Relaxed structures: Rb2UO4

Films of Rb2UO4 with (100) faces were cut to different thicknesses. Each has the bulk's composition, and bare surfaces. The in-plane lattice was held at the bulk's, and all atoms relaxed.

Rb2UO4 (I4/mmm), relaxed in HSE06 (VASP):
{"group": "I4/mmm", "cell": {"a": 4.359, "c": 13.975}, "sites": [["O", "4c", 0, 0.5, 0], ["O", "4e", 0, 0, 0.1365], ["Rb", "4e", 0, 0, 0.3474], ["U", "2a", 0, 0, 0]]}

The (100) surface of Rb2UO4 (I4/mmm), 4.3 Å film, relaxed in HSE06 (VASP):
14
Lattice="4.3582 0 0 0 13.9667 0 0 0 15.1657" pbc="T T F"
O 0 0 6.411
Rb 2.179 2.115 6.395
Rb 2.179 11.852 6.395
O 2.179 5.094 6.717
O 0 6.983 6.705
O 2.179 8.873 6.717
U 2.179 6.983 6.765
U 0 0 8.401
O 0 1.889 8.449
O 0 12.077 8.449
O 2.179 0 8.461
Rb 0 4.869 8.771
O 2.179 6.983 8.754
Rb 0 9.098 8.771

The (100) surface of Rb2UO4 (I4/mmm), 4.3 Å film, relaxed in PBEsol (VASP):
14
Lattice="4.3315 0 0 0 13.904 0 0 0 15.1657" pbc="T T F"
O 0 0 6.403
Rb 2.166 2.126 6.428
Rb 2.166 11.778 6.428
O 2.166 5.03 6.745
O 2.166 8.874 6.745
O 0 6.952 6.766
U 2.166 6.952 6.773
U 0 0 8.393
O 2.166 0 8.4
O 0 1.922 8.421
O 0 11.982 8.421
Rb 0 4.826 8.737
Rb 0 9.078 8.737
O 2.166 6.952 8.762

The (100) surface of Rb2UO4 (I4/mmm), 4.3 Å film, relaxed in r2SCAN (VASP):
14
Lattice="4.3539 0 0 0 13.9768 0 0 0 15.1657" pbc="T T F"
O 0 0 6.403
Rb 2.177 2.146 6.411
Rb 2.177 11.831 6.411
O 2.177 5.069 6.732
O 0 6.988 6.74
O 2.177 8.908 6.732
U 2.177 6.988 6.771
U 0 0 8.394
O 2.177 0 8.426
O 0 1.919 8.433
O 0 12.057 8.433
Rb 0 4.842 8.754
O 2.177 6.988 8.763
Rb 0 9.135 8.754

The (100) surface of Rb2UO4 (I4/mmm), 6.5 Å film, relaxed in HSE06 (VASP):
21
Lattice="4.3582 0 0 0 13.9667 0 0 0 17.3313" pbc="T T F"
O 0 6.983 6.44
O 2.179 5.151 6.492
U 2.179 6.983 6.53
O 2.179 8.816 6.492
Rb 2.179 1.957 6.582
Rb 2.179 12.01 6.582
O 0 0 6.665
U 0 0 8.666
O 2.179 0 8.666
O 0 2.052 8.666
Rb 0 4.713 8.666
O 2.179 6.983 8.666
Rb 0 9.254 8.666
O 0 11.915 8.666
O 0 0 10.666
Rb 2.179 1.957 10.749
Rb 2.179 12.01 10.749
O 2.179 5.151 10.84
U 2.179 6.983 10.801
O 2.179 8.816 10.84
O 0 6.983 10.891

The (100) surface of Rb2UO4 (I4/mmm), 6.5 Å film, relaxed in PBEsol (VASP):
21
Lattice="4.3315 0 0 0 13.904 0 0 0 17.3313" pbc="T T F"
O 2.166 5.089 6.519
O 0 6.952 6.512
U 2.166 6.952 6.541
O 2.166 8.815 6.519
O 0 0 6.646
Rb 2.166 1.951 6.604
Rb 2.166 11.953 6.604
U 0 0 8.666
O 2.166 0 8.666
O 0 2.065 8.666
Rb 0 4.7 8.666
O 2.166 6.952 8.666
Rb 0 9.204 8.666
O 0 11.839 8.666
O 0 0 10.685
Rb 2.166 1.951 10.727
Rb 2.166 11.953 10.727
O 2.166 5.089 10.812
O 0 6.952 10.819
U 2.166 6.952 10.791
O 2.166 8.815 10.812

The (100) surface of Rb2UO4 (I4/mmm), 6.5 Å film, relaxed in r2SCAN (VASP):
21
Lattice="4.3539 0 0 0 13.9768 0 0 0 17.3313" pbc="T T F"
O 2.177 5.13 6.5
O 0 6.988 6.482
U 2.177 6.988 6.529
O 2.177 8.846 6.5
O 0 0 6.644
Rb 2.177 1.972 6.586
Rb 2.177 12.005 6.586
U 0 0 8.666
O 2.177 0 8.666
O 0 2.07 8.666
Rb 0 4.724 8.666
O 2.177 6.988 8.666
Rb 0 9.253 8.666
O 0 11.907 8.666
O 0 0 10.687
Rb 2.177 1.972 10.745
Rb 2.177 12.005 10.745
O 2.177 5.13 10.831
O 0 6.988 10.849
U 2.177 6.988 10.802
O 2.177 8.846 10.831

The (100) surface of Rb2UO4 (I4/mmm), 8.7 Å film, relaxed in HSE06 (VASP):
28
Lattice="4.3582 0 0 0 13.9667 0 0 0 19.497" pbc="T T F"
O 0 0 6.547
Rb 2.179 2.036 6.469
O 2.179 5.131 6.538
O 0 6.983 6.496
O 2.179 8.836 6.538
Rb 2.179 11.931 6.469
U 2.179 6.983 6.592
U 0 0 8.557
O 2.179 0 8.599
O 0 1.949 8.588
O 0 12.017 8.588
O 2.179 6.983 8.67
Rb 0 4.831 8.755
Rb 0 9.136 8.755
Rb 2.179 2.153 10.742
Rb 2.179 11.814 10.742
O 0 0 10.827
O 2.179 5.034 10.909
O 0 6.983 10.898
U 2.179 6.983 10.94
O 2.179 8.933 10.909
U 0 0 12.905
O 2.179 6.983 12.949
O 2.179 0 13.001
O 0 1.852 12.959
Rb 0 4.947 13.028
Rb 0 9.019 13.028
O 0 12.114 12.959

The (100) surface of Rb2UO4 (I4/mmm), 8.7 Å film, relaxed in PBEsol (VASP):
28
Lattice="4.3315 0 0 0 13.904 0 0 0 19.497" pbc="T T F"
Rb 2.166 2.05 6.536
Rb 2.166 11.854 6.536
O 0 0 6.562
O 2.166 5.069 6.56
O 0 6.952 6.571
U 2.166 6.952 6.598
O 2.166 8.835 6.56
U 0 0 8.575
O 2.166 0 8.61
O 0 1.981 8.604
O 0 11.923 8.604
O 2.166 6.952 8.672
Rb 0 4.807 8.759
Rb 0 9.097 8.759
Rb 2.166 2.145 10.738
Rb 2.166 11.759 10.738
O 0 0 10.825
O 2.166 4.971 10.893
O 0 6.952 10.887
U 2.166 6.952 10.922
O 2.166 8.933 10.893
U 0 0 12.899
O 2.166 0 12.926
O 0 1.883 12.937
O 2.166 6.952 12.935
O 0 12.021 12.937
Rb 0 4.902 12.961
Rb 0 9.002 12.961

The (100) surface of Rb2UO4 (I4/mmm), 8.7 Å film, relaxed in r2SCAN (VASP):
28
Lattice="4.3539 0 0 0 13.9768 0 0 0 19.497" pbc="T T F"
O 0 0 6.542
Rb 2.177 2.076 6.5
O 2.177 5.108 6.543
O 0 6.988 6.537
O 2.177 8.868 6.543
Rb 2.177 11.9 6.5
U 2.177 6.988 6.59
U 0 0 8.557
O 2.177 0 8.602
O 0 1.978 8.591
O 0 11.999 8.591
O 2.177 6.988 8.668
Rb 0 4.828 8.759
Rb 0 9.149 8.759
Rb 2.177 2.161 10.738
Rb 2.177 11.816 10.738
O 0 0 10.829
O 2.177 5.01 10.906
O 0 6.988 10.895
U 2.177 6.988 10.94
O 2.177 8.966 10.906
U 0 0 12.907
O 2.177 0 12.96
O 0 1.88 12.954
Rb 0 4.912 12.997
O 2.177 6.988 12.955
Rb 0 9.065 12.997
O 0 12.097 12.954

The (100) surface of Rb2UO4 (I4/mmm), 10.8 Å film, relaxed in HSE06 (VASP):
35
Lattice="4.3582 0 0 0 13.9667 0 0 0 21.6626" pbc="T T F"
O 0 6.983 6.43
Rb 2.179 1.964 6.524
O 2.179 5.139 6.478
U 2.179 6.983 6.519
O 2.179 8.828 6.478
Rb 2.179 12.003 6.524
O 0 0 6.622
U 0 0 8.642
O 2.179 0 8.646
O 0 1.969 8.637
Rb 0 4.756 8.65
O 2.179 6.983 8.616
Rb 0 9.211 8.65
O 0 11.998 8.637
O 0 0 10.831
Rb 2.179 2.064 10.831
O 2.179 5.101 10.831
O 0 6.983 10.831
U 2.179 6.983 10.831
O 2.179 8.866 10.831
Rb 2.179 11.903 10.831
U 0 0 13.02
O 2.179 0 13.016
O 0 1.969 13.025
Rb 0 4.756 13.013
O 2.179 6.983 13.046
Rb 0 9.211 13.013
O 0 11.998 13.025
O 0 0 15.041
Rb 2.179 1.964 15.139
U 2.179 6.983 15.144
Rb 2.179 12.003 15.139
O 2.179 5.139 15.184
O 0 6.983 15.232
O 2.179 8.828 15.184

The (100) surface of Rb2UO4 (I4/mmm), 10.8 Å film, relaxed in PBEsol (VASP):
35
Lattice="4.3315 0 0 0 13.904 0 0 0 21.6626" pbc="T T F"
O 2.166 5.077 6.519
O 0 6.952 6.517
U 2.166 6.952 6.543
O 2.166 8.827 6.519
O 0 0 6.628
Rb 2.166 1.978 6.584
Rb 2.166 11.926 6.584
O 0 1.999 8.646
O 2.166 6.952 8.635
O 0 11.905 8.646
U 0 0 8.653
O 2.166 0 8.659
Rb 0 4.735 8.675
Rb 0 9.169 8.675
O 0 0 10.831
Rb 2.166 2.062 10.831
O 2.166 5.036 10.831
O 0 6.952 10.831
U 2.166 6.952 10.831
O 2.166 8.868 10.831
Rb 2.166 11.842 10.831
U 0 0 13.01
O 2.166 0 13.004
O 0 1.999 13.017
Rb 0 4.735 12.988
O 2.166 6.952 13.028
Rb 0 9.169 12.988
O 0 11.905 13.017
O 0 0 15.035
Rb 2.166 1.978 15.078
O 2.166 5.077 15.143
O 0 6.952 15.145
U 2.166 6.952 15.12
O 2.166 8.827 15.143
Rb 2.166 11.926 15.078

The (100) surface of Rb2UO4 (I4/mmm), 10.8 Å film, relaxed in r2SCAN (VASP):
35
Lattice="4.3539 0 0 0 13.9768 0 0 0 21.6626" pbc="T T F"
Rb 2.177 1.998 6.548
O 2.177 5.118 6.488
O 0 6.988 6.473
U 2.177 6.988 6.52
O 2.177 8.859 6.488
Rb 2.177 11.979 6.548
O 0 0 6.612
U 0 0 8.64
O 2.177 0 8.649
O 0 1.999 8.635
O 2.177 6.988 8.619
O 0 11.978 8.635
Rb 0 4.755 8.66
Rb 0 9.222 8.66
O 0 0 10.831
Rb 2.177 2.081 10.831
O 2.177 5.078 10.831
O 0 6.988 10.831
U 2.177 6.988 10.831
O 2.177 8.899 10.831
Rb 2.177 11.896 10.831
U 0 0 13.022
O 2.177 0 13.014
O 0 1.999 13.027
Rb 0 4.755 13.003
O 2.177 6.988 13.043
Rb 0 9.222 13.003
O 0 11.978 13.027
O 0 0 15.051
Rb 2.177 1.998 15.115
U 2.177 6.988 15.143
Rb 2.177 11.979 15.115
O 2.177 5.118 15.175
O 0 6.988 15.19
O 2.177 8.859 15.175
